Relaxed structures: Ag2Zn2InGa

Superlattices of Ag2Zn2InGa and Ag2Cd2InGa were built with (100) interfaces. Each has n planes of Zn and then n of Cd, and n was varied. Indices refer to the conventional cell of the ordered crystal (Pm). Each stands free: its atoms and lattice relaxed, so the two kinds of layer share one in-plane lattice. The two pure crystals are given unstrained, in the same structure.

Ag2Zn2InGa (Pm), relaxed in PBEsol (doubtful: the k-mesh, or the interpolation on it, may be too coarse):
{"group": "Pm", "cell": {"a": 5.339, "b": 2.94, "c": 6.581, "beta": 91.3}, "sites": [["Ag", "1a", 0.0114, 0, 0.0058], ["Ag", "1b", 0.5014, 0.5, 0.9796], ["Ga", "1b", 0.1695, 0.5, 0.3407], ["In", "1a", 0.6647, 0, 0.3437], ["Zn", "1a", 0.3031, 0, 0.6711], ["Zn", "1b", 0.8498, 0.5, 0.6866]]}

Ag2Zn2InGa (Pm), relaxed in HSE06 (doubtful: the k-mesh, or the interpolation on it, may be too coarse):
{"group": "Pm", "cell": {"a": 5.605, "b": 2.894, "c": 6.749, "beta": 91.87}, "sites": [["Ag", "1a", 0.015, 0, 0.006], ["Ag", "1b", 0.5007, 0.5, 0.9806], ["Ga", "1b", 0.1764, 0.5, 0.3392], ["In", "1a", 0.671, 0, 0.3403], ["Zn", "1a", 0.2985, 0, 0.6721], ["Zn", "1b", 0.8385, 0.5, 0.6892]]}

Ag2Zn2InGa (Pm), relaxed in HSEsol (doubtful: the k-mesh, or the interpolation on it, may be too coarse):
{"group": "Pm", "cell": {"a": 5.502, "b": 2.851, "c": 6.655, "beta": 92.17}, "sites": [["Ag", "1a", 0.0138, 0, 0.0057], ["Ag", "1b", 0.4987, 0.5, 0.9819], ["Ga", "1b", 0.1828, 0.5, 0.3376], ["In", "1a", 0.6766, 0, 0.3401], ["Zn", "1a", 0.2952, 0, 0.6718], ["Zn", "1b", 0.8328, 0.5, 0.6903]]}

Ag2ZnCdInGa (Pm), 1 + 1 superlattice, unstable to distortion according to a learned potential, relaxed in PBEsol (doubtful: the k-mesh, or the interpolation on it, may be too coarse):
{"group": "Pm", "cell": {"a": 5.499, "b": 2.978, "c": 6.724, "beta": 91.84}, "sites": [["Ag", "1a", 0.9731, 0, 0.98], ["Ag", "1b", 0.5191, 0.5, 0.0188], ["Cd", "1b", 0.1627, 0.5, 0.3114], ["Ga", "1b", 0.8227, 0.5, 0.6535], ["In", "1a", 0.3363, 0, 0.6775], ["Zn", "1a", 0.6861, 0, 0.3313]]}

Ag2ZnCdInGa (Pm), 1 + 1 superlattice, unstable to distortion according to a learned potential, relaxed in HSE06 (doubtful: the k-mesh, or the interpolation on it, may be too coarse):
{"group": "Pm", "cell": {"a": 5.781, "b": 2.942, "c": 6.868, "beta": 92.09}, "sites": [["Ag", "1a", 0.9684, 0, 0.9798], ["Ag", "1b", 0.5212, 0.5, 0.0181], ["Cd", "1b", 0.1712, 0.5, 0.3088], ["Ga", "1b", 0.8156, 0.5, 0.6557], ["In", "1a", 0.329, 0, 0.68], ["Zn", "1a", 0.6946, 0, 0.3302]]}

Ag2ZnCdInGa (Pm), 1 + 1 superlattice, unstable to distortion according to a learned potential, relaxed in HSEsol (doubtful: the k-mesh, or the interpolation on it, may be too coarse):
{"group": "Pm", "cell": {"a": 5.671, "b": 2.893, "c": 6.775, "beta": 92.45}, "sites": [["Ag", "1a", 0.9696, 0, 0.9802], ["Ag", "1b", 0.5207, 0.5, 0.0173], ["Cd", "1b", 0.1752, 0.5, 0.3088], ["Ga", "1b", 0.8113, 0.5, 0.6567], ["In", "1a", 0.3245, 0, 0.6805], ["Zn", "1a", 0.6987, 0, 0.3291]]}

Ag2ZnCdInGa (Pm), 2 + 2 superlattice, relaxed in r2SCAN (doubtful: the k-mesh, or the interpolation on it, may be too coarse):
{"group": "Pm", "cell": {"a": 6.93, "b": 3.156, "c": 10.53, "beta": 101.23}, "sites": [["Ag", "1a", 0.0352, 0, 0.9997], ["Ag", "1a", 0.9808, 0, 0.5097], ["Ag", "1b", 0.0065, 0.5, 0.7565], ["Ag", "1b", 0.9802, 0.5, 0.2203], ["Cd", "1a", 0.6591, 0, 0.647], ["Cd", "1b", 0.6718, 0.5, 0.3629], ["Ga", "1b", 0.3073, 0.5, 0.6186], ["Ga", "1b", 0.3493, 0.5, 0.1272], ["In", "1a", 0.3031, 0, 0.3741], ["In", "1a", 0.3689, 0, 0.869], ["Zn", "1a", 0.6685, 0, 0.1113], ["Zn", "1b", 0.724, 0.5, 0.9038]]}

Ag2ZnCdInGa (Pm), 2 + 2 superlattice, relaxed in PBEsol (doubtful: the k-mesh, or the interpolation on it, may be too coarse):
{"group": "Pm", "cell": {"a": 6.874, "b": 3.128, "c": 10.412, "beta": 101.5}, "sites": [["Ag", "1a", 0.0298, 0, 0.0006], ["Ag", "1a", 0.9841, 0, 0.5083], ["Ag", "1b", 0.0066, 0.5, 0.7559], ["Ag", "1b", 0.9835, 0.5, 0.2245], ["Cd", "1a", 0.6597, 0, 0.6435], ["Cd", "1b", 0.6717, 0.5, 0.3626], ["Ga", "1b", 0.3084, 0.5, 0.6207], ["Ga", "1b", 0.3472, 0.5, 0.1265], ["In", "1a", 0.3067, 0, 0.3751], ["In", "1a", 0.3658, 0, 0.8717], ["Zn", "1a", 0.6721, 0, 0.1121], ["Zn", "1b", 0.7193, 0.5, 0.8984]]}

Ag2ZnCdInGa (Pm), 2 + 2 superlattice, relaxed in HSE06 (doubtful: the k-mesh, or the interpolation on it, may be too coarse):
{"group": "Pm", "cell": {"a": 7.02, "b": 3.179, "c": 10.576, "beta": 101.96}, "sites": [["Ag", "1a", 0.0222, 0, 0.0008], ["Ag", "1a", 0.9894, 0, 0.5063], ["Ag", "1b", 0.0069, 0.5, 0.7548], ["Ag", "1b", 0.9868, 0.5, 0.2279], ["Cd", "1a", 0.6617, 0, 0.6381], ["Cd", "1b", 0.6726, 0.5, 0.3617], ["Ga", "1b", 0.3141, 0.5, 0.6256], ["Ga", "1b", 0.3442, 0.5, 0.1275], ["In", "1a", 0.3119, 0, 0.3776], ["In", "1a", 0.3607, 0, 0.8761], ["Zn", "1a", 0.672, 0, 0.1126], ["Zn", "1b", 0.7123, 0.5, 0.8911]]}

Ag2ZnCdInGa (Pm), 2 + 2 superlattice, relaxed in HSEsol (doubtful: the k-mesh, or the interpolation on it, may be too coarse):
{"group": "Pm", "cell": {"a": 6.925, "b": 3.119, "c": 10.412, "beta": 102.23}, "sites": [["Ag", "1a", 0.0223, 0, 0.0011], ["Ag", "1a", 0.9898, 0, 0.5056], ["Ag", "1b", 0.007, 0.5, 0.755], ["Ag", "1b", 0.987, 0.5, 0.229], ["Cd", "1a", 0.6621, 0, 0.6366], ["Cd", "1b", 0.6717, 0.5, 0.3607], ["Ga", "1b", 0.3144, 0.5, 0.6267], ["Ga", "1b", 0.3434, 0.5, 0.1278], ["In", "1a", 0.3124, 0, 0.3781], ["In", "1a", 0.3608, 0, 0.877], ["Zn", "1a", 0.6723, 0, 0.1121], ["Zn", "1b", 0.7117, 0.5, 0.8905]]}

Ag2Cd2InGa (Pm), relaxed in PBEsol:
{"group": "Pm", "cell": {"a": 5.409, "b": 3.061, "c": 7.009, "beta": 93.89}, "sites": [["Ag", "1a", 0.0116, 0, 0.0128], ["Ag", "1b", 0.4864, 0.5, 0.0029], ["Cd", "1a", 0.3, 0, 0.6696], ["Cd", "1b", 0.8063, 0.5, 0.6952], ["Ga", "1b", 0.1981, 0.5, 0.3192], ["In", "1a", 0.6976, 0, 0.3278]]}

Ag2Cd2InGa (Pm), relaxed in HSE06 (doubtful: it relaxed to a cell whose proportions differ from the given one's by over 8%):
{"group": "Pm", "cell": {"a": 5.802, "b": 2.985, "c": 7.085, "beta": 93.09}, "sites": [["Ag", "1a", 0.0193, 0, 0.0131], ["Ag", "1b", 0.4829, 0.5, 0.0041], ["Cd", "1a", 0.2959, 0, 0.669], ["Cd", "1b", 0.8008, 0.5, 0.6971], ["Ga", "1b", 0.2001, 0.5, 0.3198], ["In", "1a", 0.701, 0, 0.3244]]}

Ag2Cd2InGa (Pm), relaxed in HSEsol:
{"group": "Pm", "cell": {"a": 5.646, "b": 2.94, "c": 7.017, "beta": 93.57}, "sites": [["Ag", "1a", 0.0167, 0, 0.0129], ["Ag", "1b", 0.4856, 0.5, 0.0042], ["Cd", "1a", 0.2914, 0, 0.6694], ["Cd", "1b", 0.7965, 0.5, 0.6964], ["Ga", "1b", 0.205, 0.5, 0.3188], ["In", "1a", 0.7048, 0, 0.3257]]}
